Relaxed structures: Zr3Pd4Sb4

One point defect at a time was put into Zr3Pd4Sb4: Zr vacancy (8-fold site); Pd vacancy (site 3 of 4); Sb vacancy (site 3 of 4). The perfect cell has 33 atoms. Its lattice was held, and the atoms relaxed.

Zr3Pd4Sb4 (P1), relaxed in r2SCAN:
33
Lattice="6.9074 -4.1933 0.0247 -0.1219 4.1933 7.9854 -6.9074 -8.3866 -0.0247" pbc="T T T"
Zr 0.012 -8.387 0.034
Zr 0.012 -4.193 0.034
Zr 0.012 0 0.034
Sb -1.807 -10.483 0.825
Sb -1.807 -6.29 0.825
Sb -1.807 -2.097 0.825
Pd -4.545 -6.289 1.102
Pd 2.362 -6.289 1.127
Pd 2.362 -2.096 1.127
Pd -2.871 -8.387 2.107
Pd -2.871 -4.193 2.107
Pd 4.036 -4.193 2.132
Sb 1.295 -8.386 2.55
Sb 1.295 -4.193 2.55
Sb 1.295 0 2.55
Zr -3.917 -6.291 4.006
Zr 2.99 -6.291 4.031
Zr 2.99 -2.097 4.031
Sb -1.923 -8.386 4.612
Sb -1.923 -4.193 4.612
Sb -1.923 0 4.612
Pd 0.766 -8.387 5.109
Pd 0.766 -4.194 5.109
Pd 0.766 -0.001 5.109
Pd -1.334 -6.29 6.147
Pd -1.334 -2.096 6.147
Pd 5.574 -2.096 6.172
Sb 1.453 -6.29 6.567
Sb 1.453 -2.097 6.567
Sb 1.453 2.096 6.567
Zr -3.469 -4.193 7.164
Zr 3.438 -4.193 7.189
Zr 3.438 0 7.189

Zr3Pd4Sb4 (P1), relaxed in PBEsol:
33
Lattice="6.7903 -4.1618 0.0291 -0.1146 4.1618 7.9413 -6.7903 -8.3237 -0.0291" pbc="T T T"
Zr 0.013 -8.324 0.025
Zr 0.013 -4.162 0.025
Zr 0.013 0 0.025
Sb -1.774 -10.405 0.825
Sb -1.774 -6.243 0.825
Sb -1.774 -2.081 0.825
Pd -4.492 -6.242 1.109
Pd 2.298 -6.242 1.138
Pd 2.298 -2.08 1.138
Pd -2.819 -8.324 2.085
Pd -2.819 -4.162 2.085
Pd 3.971 -4.162 2.114
Sb 1.242 -8.323 2.542
Sb 1.242 -4.162 2.542
Sb 1.242 0 2.542
Zr -3.848 -6.244 3.995
Zr 2.943 -6.244 4.024
Zr 2.943 -2.082 4.024
Sb -1.864 -8.323 4.566
Sb -1.864 -4.162 4.566
Sb -1.864 0 4.566
Pd 0.782 -8.324 5.088
Pd 0.782 -4.162 5.088
Pd 0.782 -0.001 5.088
Pd -1.311 -6.243 6.103
Pd -1.311 -2.081 6.103
Pd 5.479 -2.081 6.132
Sb 1.436 -6.243 6.543
Sb 1.436 -2.081 6.543
Sb 1.436 2.081 6.543
Zr -3.401 -4.162 7.11
Zr 3.389 -4.162 7.139
Zr 3.389 0 7.139

A neutral Zr vacancy (8-fold site) in Zr3Pd4Sb4 (P1), 33-atom cell, relaxed in r2SCAN:
32
Lattice="6.9074 -4.1933 0.0247 -0.1219 4.1933 7.9854 -6.9074 -8.3866 -0.0247" pbc="T T T"
Zr -0.038 -8.384 0.045
Zr -0.028 -4.19 0.035
Sb -1.732 -10.562 0.846
Sb -1.765 -2.034 0.794
Sb -1.844 -6.279 0.861
Pd -4.555 -6.263 1.12
Pd 2.347 -6.265 1.125
Pd 2.392 -2.14 1.145
Pd -2.829 -8.416 2.091
Pd 4.04 -4.215 2.135
Pd -2.859 -4.146 2.075
Sb 1.386 -0.014 2.439
Sb 1.328 -8.364 2.545
Sb 1.298 -4.193 2.56
Zr -3.929 -6.308 4.035
Zr 3.029 -2.09 4.024
Zr 2.971 -6.279 4.064
Sb -1.851 -8.377 4.612
Sb -1.925 -4.178 4.591
Sb -1.875 -0.023 4.59
Pd 0.849 0.025 5.038
Pd 0.849 -8.404 5.095
Pd 0.765 -4.208 5.126
Pd -1.428 -6.231 6.191
Pd -1.404 -2.104 6.183
Pd 5.52 -2.147 6.175
Sb 1.37 -6.329 6.613
Sb 1.432 -2.077 6.56
Sb 1.392 2.109 6.615
Zr -3.524 -4.206 7.173
Zr 3.391 -4.204 7.172
Zr 3.457 0.022 7.168

A neutral Zr vacancy (8-fold site) in Zr3Pd4Sb4 (P1), 33-atom cell, relaxed in PBEsol:
32
Lattice="6.7903 -4.1618 0.0291 -0.1146 4.1618 7.9413 -6.7903 -8.3237 -0.0291" pbc="T T T"
Zr -0.029 -8.31 0.035
Zr -0.024 -4.17 0.023
Sb -1.667 -10.495 0.85
Sb -1.699 -2.003 0.795
Sb -1.809 -6.234 0.872
Pd -4.5 -6.211 1.133
Pd 2.301 -6.216 1.123
Pd 2.342 -2.133 1.149
Pd -2.79 -8.362 2.063
Pd 3.972 -4.185 2.126
Pd -2.8 -4.103 2.053
Sb 1.309 -0.02 2.411
Sb 1.279 -8.288 2.537
Sb 1.243 -4.167 2.55
Zr -3.871 -6.258 4.02
Zr 2.974 -2.077 4.01
Zr 2.92 -6.231 4.062
Sb -1.864 -4.149 4.544
Sb -1.808 -8.311 4.56
Sb -1.816 -0.023 4.551
Pd 0.86 0.034 5.015
Pd 0.838 -8.338 5.074
Pd 0.785 -4.19 5.106
Pd -1.399 -6.192 6.145
Pd -1.382 -2.092 6.14
Pd 5.423 -2.119 6.134
Sb 1.413 -2.061 6.525
Sb 1.343 -6.297 6.604
Sb 1.358 2.107 6.597
Zr -3.44 -4.178 7.121
Zr 3.342 -4.176 7.132
Zr 3.396 0.026 7.123

A neutral Pd vacancy (site 3 of 4) in Zr3Pd4Sb4 (P1), 33-atom cell, relaxed in r2SCAN:
32
Lattice="6.9074 -4.1933 0.0247 -0.1219 4.1933 7.9854 -6.9074 -8.3866 -0.0247" pbc="T T T"
Zr 0.004 -4.193 0.027
Sb -1.866 -10.478 0.645
Sb -1.803 -6.293 0.847
Sb -1.795 -2.097 0.859
Pd -4.543 -6.28 1.075
Pd 2.368 -6.295 1.132
Pd 2.344 -2.095 1.145
Pd 4.055 -4.169 2.144
Pd -2.844 -8.407 2.151
Pd -2.861 -4.196 2.159
Sb 1.284 -8.386 2.525
Sb 1.315 -4.196 2.548
Sb 1.296 0.009 2.509
Zr -3.928 -6.297 3.976
Zr 3.024 -6.321 4.025
Zr 3.044 -2.062 4.016
Sb -1.91 -0.002 4.631
Sb -1.893 -8.246 4.735
Sb -1.904 -4.337 4.738
Pd 0.812 -8.405 5.092
Pd 0.797 -4.165 5.098
Pd 0.783 -0.013 5.077
Pd -1.367 -2.12 6.155
Pd 5.542 -2.081 6.187
Sb 1.388 -6.277 6.528
Sb 1.452 -2.096 6.561
Sb 1.461 2.081 6.555
Zr -3.518 -4.154 7.201
Zr 3.437 -4.201 7.199
Zr 3.406 -0.029 7.222
Zr -0.12 -8.368 7.96
Zr -0.128 -4.212 7.978

A neutral Pd vacancy (site 3 of 4) in Zr3Pd4Sb4 (P1), 33-atom cell, relaxed in PBEsol:
32
Lattice="6.7903 -4.1618 0.0291 -0.1146 4.1618 7.9413 -6.7903 -8.3237 -0.0291" pbc="T T T"
Zr 0.005 -4.163 0.016
Sb -1.838 -10.396 0.639
Sb -1.772 -6.244 0.847
Sb -1.765 -2.087 0.857
Pd 2.305 -6.252 1.142
Pd -4.491 -6.233 1.078
Pd 2.277 -2.074 1.154
Pd -2.785 -8.343 2.133
Pd -2.808 -4.167 2.145
Pd 3.996 -4.136 2.121
Sb 1.23 -8.325 2.516
Sb 1.27 -4.166 2.535
Sb 1.243 0.013 2.502
Zr -3.861 -6.252 3.962
Zr 2.98 -6.282 4.019
Zr 2.999 -2.036 4.007
Sb -1.854 -0.001 4.584
Sb -1.827 -8.161 4.704
Sb -1.838 -4.329 4.707
Pd 0.833 -8.344 5.067
Pd 0.824 -4.132 5.068
Pd 0.796 -0.013 5.057
Pd -1.341 -2.108 6.106
Pd 5.448 -2.062 6.141
Sb 1.353 -6.23 6.5
Sb 1.434 -2.082 6.536
Sb 1.442 2.066 6.532
Zr 3.384 -4.179 7.149
Zr -3.456 -4.112 7.149
Zr 3.353 -0.029 7.176
Zr -0.117 -8.309 7.911
Zr -0.123 -4.175 7.928

A neutral Sb vacancy (site 3 of 4) in Zr3Pd4Sb4 (P1), 33-atom cell, relaxed in r2SCAN:
32
Lattice="6.9074 -4.1933 0.0247 -0.1219 4.1933 7.9854 -6.9074 -8.3866 -0.0247" pbc="T T T"
Zr 6.875 -4.203 0.061
Sb -1.812 -10.43 0.905
Sb -1.83 -2.164 0.874
Pd -4.477 -6.285 1.028
Pd 2.307 -6.282 1.108
Pd 2.372 -2.108 1.133
Pd -2.811 -8.222 2.053
Pd -2.832 -4.342 2.056
Pd 4.039 -4.212 2.119
Sb 1.314 -8.386 2.504
Sb 1.277 -4.198 2.509
Sb 1.357 0.003 2.53
Zr -3.889 -6.272 3.956
Zr 2.997 -6.31 4.01
Zr 3.027 -2.1 4.013
Sb -1.892 -8.374 4.601
Sb -1.9 -4.162 4.622
Sb -1.899 -0.038 4.64
Pd 0.802 -8.412 5.082
Pd 0.804 -4.176 5.071
Pd 0.797 0.01 5.096
Pd -1.442 -6.274 6.207
Pd 5.53 -2.097 6.211
Pd -1.37 -2.102 6.379
Sb 1.353 -6.286 6.544
Sb 1.497 -2.11 6.541
Sb 1.463 2.107 6.581
Zr -3.464 -4.042 7.242
Zr 3.432 0.007 7.186
Zr 3.45 -4.361 7.252
Zr -0.172 -0.05 7.948
Zr -0.194 -4.124 7.971

A neutral Sb vacancy (site 3 of 4) in Zr3Pd4Sb4 (P1), 33-atom cell, relaxed in PBEsol:
32
Lattice="6.7903 -4.1618 0.0291 -0.1146 4.1618 7.9413 -6.7903 -8.3237 -0.0291" pbc="T T T"
Zr 6.758 -4.167 0.061
Sb -1.783 -10.347 0.913
Sb -1.797 -2.149 0.88
Pd -4.429 -6.24 1.026
Pd 2.251 -6.24 1.128
Pd 2.305 -2.085 1.148
Pd -2.747 -8.14 2.033
Pd -2.772 -4.327 2.035
Pd 3.974 -4.176 2.104
Sb 1.266 -8.331 2.498
Sb 1.226 -4.165 2.501
Sb 1.306 0.011 2.523
Zr -3.821 -6.229 3.945
Zr 2.954 -6.266 4.007
Zr 2.978 -2.076 4.003
Sb -1.826 -8.312 4.559
Sb -1.835 -4.139 4.565
Sb -1.84 -0.031 4.589
Pd 0.824 -4.135 5.049
Pd 0.826 -8.356 5.064
Pd 0.812 0.005 5.077
Pd -1.437 -6.223 6.166
Pd 5.435 -2.084 6.176
Pd -1.327 -2.09 6.277
Sb 1.316 -6.233 6.515
Sb 1.483 -2.096 6.526
Sb 1.44 2.085 6.564
Zr 3.383 0.008 7.143
Zr 3.399 -4.33 7.199
Zr -3.402 -4.008 7.18
Zr -0.196 -4.086 7.93
Zr -0.177 -0.063 7.907
